Relaxed structures: Ti4Nb4Si5Ge3

One point defect at a time was put into Ti4Nb4Si5Ge3: Ge vacancy (site 2 of 3); Nb vacancy (next to 2 Ge, 2 Nb, 6 Si and 2 Ti); Nb vacancy (next to 4 Ge, 2 Nb, 4 Si and 2 Ti). The perfect cell has 32 atoms. Its lattice was held, and the atoms relaxed.

A neutral Ge vacancy (site 2 of 3) in Ti4Nb4Si5Ge3 (Pm), 32-atom cell, relaxed in r2SCAN:
31
Lattice="0 7.1753 0 3.1449 0 -8.2505 -8.8154 -3.5876 0.8744" pbc="T T T"
Ti -1.068 1.794 -7.739
Ti -1.097 5.381 -7.709
Nb -5.489 0.004 -7.363
Nb -5.489 3.584 -7.363
Ge 1.795 1.794 -6.908
Ge 1.804 5.381 -6.886
Si -2.652 -0.013 -6.542
Si -2.652 3.6 -6.542
Ti 0.168 -0.04 -5.807
Ti 0.168 3.628 -5.807
Ti -4.239 -1.794 -5.365
Ti -4.24 1.794 -5.344
Ge -1.169 1.794 -4.714
Si -5.457 -0.006 -3.957
Si -5.457 3.594 -3.957
Nb -2.711 -0.063 -3.731
Nb -2.711 3.651 -3.731
Nb -7.161 -1.794 -3.176
Nb -7.174 1.794 -3.128
Si 0.238 0.015 -2.749
Si 0.238 3.573 -2.749
Ge -4.218 -1.794 -2.267
Ge -4.212 1.794 -2.35
Nb -1.416 5.381 -1.89
Nb -1.448 1.794 -1.794
Ti -5.851 0.002 -1.208
Ti -5.851 3.585 -1.208
Si -2.579 -0.019 -0.298
Si -2.579 3.607 -0.298
Si -6.932 -1.794 0.192
Si -6.894 1.794 0.242

A neutral Ge vacancy (site 2 of 3) in Ti4Nb4Si5Ge3 (Pm), 32-atom cell, relaxed in PBEsol:
31
Lattice="0 7.0984 0 3.19 0 -8.2102 -8.7903 -3.5492 0.9279" pbc="T T T"
Ti -1.042 1.775 -7.64
Ti -1.054 5.324 -7.623
Nb -5.426 0 -7.211
Nb -5.426 3.549 -7.211
Ge 1.813 1.775 -6.838
Ge 1.844 5.324 -6.831
Si -2.593 -0.01 -6.479
Si -2.593 3.56 -6.479
Ti 0.21 -0.059 -5.739
Ti 0.21 3.609 -5.739
Ti -4.139 -1.775 -5.294
Ti -4.128 1.775 -5.283
Ge -1.126 1.775 -4.653
Si -5.463 -0.001 -4.005
Si -5.463 3.55 -4.005
Nb -2.661 -0.064 -3.652
Nb -2.661 3.614 -3.652
Nb -7.108 -1.775 -3.076
Nb -7.124 1.775 -3.056
Si 0.306 0.005 -2.666
Si 0.306 3.544 -2.666
Ge -4.15 1.775 -2.3
Ge -4.172 -1.775 -2.231
Nb -1.394 1.775 -1.75
Nb -1.38 5.324 -1.821
Ti -5.778 0.005 -1.169
Ti -5.778 3.545 -1.169
Si -2.641 -0.012 -0.334
Si -2.641 3.561 -0.334
Si -6.962 -1.775 0.158
Si -6.953 1.775 0.174

A neutral Nb vacancy (next to 2 Ge, 2 Nb, 6 Si and 2 Ti) in Ti4Nb4Si5Ge3 (Pm), 32-atom cell, relaxed in r2SCAN:
31
Lattice="0 7.1753 0 3.1449 0 -8.2505 -8.8154 -3.5876 0.8744" pbc="T T T"
Ti -1.162 1.802 -7.644
Ti -1.162 5.373 -7.644
Nb -5.583 3.588 -7.224
Ge 1.697 1.898 -7.029
Ge 1.697 5.277 -7.029
Si -2.752 0 -6.615
Si -2.791 3.588 -6.62
Ti 0.216 0 -5.857
Ti 0.194 3.588 -5.777
Ti -4.316 -1.817 -5.471
Ti -4.316 1.817 -5.471
Ge -1.093 1.766 -4.564
Ge -1.093 5.409 -4.564
Si -5.58 3.588 -4.126
Si -5.56 0 -4.024
Nb -2.779 3.588 -3.751
Nb -2.82 0 -3.741
Nb -7.147 -1.795 -3.096
Nb -7.147 1.795 -3.096
Si 0.487 0 -2.507
Si 0.583 3.588 -2.35
Ge -4.084 -1.812 -2.268
Ge -4.084 1.812 -2.268
Nb -1.236 1.809 -1.737
Nb -1.236 5.366 -1.737
Ti -5.61 0 -1.221
Ti -5.662 3.588 -1.215
Si -2.737 3.588 -0.495
Si -2.699 0 -0.438
Si -7.103 -1.744 0.009
Si -7.103 1.744 0.009

A neutral Nb vacancy (next to 2 Ge, 2 Nb, 6 Si and 2 Ti) in Ti4Nb4Si5Ge3 (Pm), 32-atom cell, relaxed in PBEsol:
31
Lattice="0 7.0984 0 3.19 0 -8.2102 -8.7903 -3.5492 0.9279" pbc="T T T"
Ti -1.09 1.779 -7.597
Ti -1.09 5.32 -7.597
Nb -5.496 3.549 -7.12
Ge 1.808 1.911 -6.948
Ge 1.808 5.187 -6.948
Si -2.646 3.549 -6.488
Si -2.576 0 -6.448
Ti 0.289 0 -5.841
Ti 0.213 3.549 -5.748
Ti -4.197 -1.79 -5.383
Ti -4.197 1.79 -5.383
Ge -1.079 1.729 -4.537
Ge -1.079 5.37 -4.537
Si -5.565 3.549 -4.119
Si -5.556 0 -4.045
Nb -2.795 0 -3.607
Nb -2.73 3.549 -3.646
Nb -7.12 -1.779 -3.028
Nb -7.12 1.779 -3.028
Si 0.467 0 -2.511
Si 0.57 3.549 -2.354
Ge -4.138 -1.804 -2.262
Ge -4.138 1.804 -2.262
Nb -1.232 1.792 -1.7
Nb -1.232 5.307 -1.7
Ti -5.606 0 -1.191
Ti -5.67 3.549 -1.164
Si -2.72 0 -0.483
Si -2.782 3.549 -0.528
Si -7.073 -1.71 0.081
Si -7.073 1.71 0.081

A neutral Nb vacancy (next to 4 Ge, 2 Nb, 4 Si and 2 Ti) in Ti4Nb4Si5Ge3 (Pm), 32-atom cell, relaxed in r2SCAN:
31
Lattice="0 7.1753 0 3.1449 0 -8.2505 -8.8154 -3.5876 0.8744" pbc="T T T"
Ti -1.085 1.816 -7.622
Ti -1.085 5.359 -7.622
Nb -5.343 0 -7.177
Ge 1.655 1.886 -7.108
Nb -5.478 3.588 -7.109
Ge 1.655 5.29 -7.108
Si -2.641 0 -6.596
Si -2.672 3.588 -6.535
Ti 0.388 0 -5.891
Ti 0.186 3.588 -5.65
Ti -4.048 -1.813 -5.213
Ti -4.048 1.813 -5.213
Ge -1.197 1.543 -4.609
Ge -1.197 5.632 -4.609
Si -5.87 0 -4.497
Si -5.625 3.588 -4.27
Nb -2.573 3.588 -3.602
Nb -7.09 -1.805 -3.029
Nb -7.09 1.805 -3.029
Si 0.405 3.588 -2.513
Ge -4.19 -1.73 -2.36
Si 0.469 0 -2.423
Ge -4.19 1.73 -2.36
Nb -1.325 1.796 -1.73
Nb -1.325 5.38 -1.73
Ti -5.709 3.588 -1.155
Ti -5.752 0 -1.126
Si -3.003 3.588 -0.795
Si -2.954 0 -0.726
Si -6.994 -1.84 0.12
Si -6.994 1.84 0.12

A neutral Nb vacancy (next to 4 Ge, 2 Nb, 4 Si and 2 Ti) in Ti4Nb4Si5Ge3 (Pm), 32-atom cell, relaxed in PBEsol:
31
Lattice="0 7.0984 0 3.19 0 -8.2102 -8.7903 -3.5492 0.9279" pbc="T T T"
Ti -1.038 1.798 -7.566
Ti -1.038 5.301 -7.566
Nb -5.275 0 -7.085
Ge 1.708 1.874 -7.042
Nb -5.437 3.549 -7.025
Ge 1.708 5.225 -7.042
Si -2.572 0 -6.526
Si -2.586 3.549 -6.442
Ti 0.423 0 -5.849
Ti 0.232 3.549 -5.624
Ti -3.983 -1.789 -5.167
Ti -3.983 1.789 -5.167
Ge -1.174 1.522 -4.553
Ge -1.174 5.577 -4.553
Si -5.766 0 -4.37
Si -5.566 3.549 -4.189
Nb -2.575 3.549 -3.534
Nb -7.072 -1.787 -2.972
Nb -7.072 1.787 -2.972
Si 0.383 3.549 -2.529
Ge -4.165 -1.662 -2.354
Si 0.469 0 -2.425
Ge -4.165 1.662 -2.354
Nb -1.318 1.771 -1.71
Nb -1.318 5.328 -1.71
Ti -5.67 3.549 -1.159
Ti -5.744 0 -1.096
Si -2.949 3.549 -0.715
Si -2.877 0 -0.601
Si -6.976 -1.834 0.149
Si -6.976 1.834 0.149
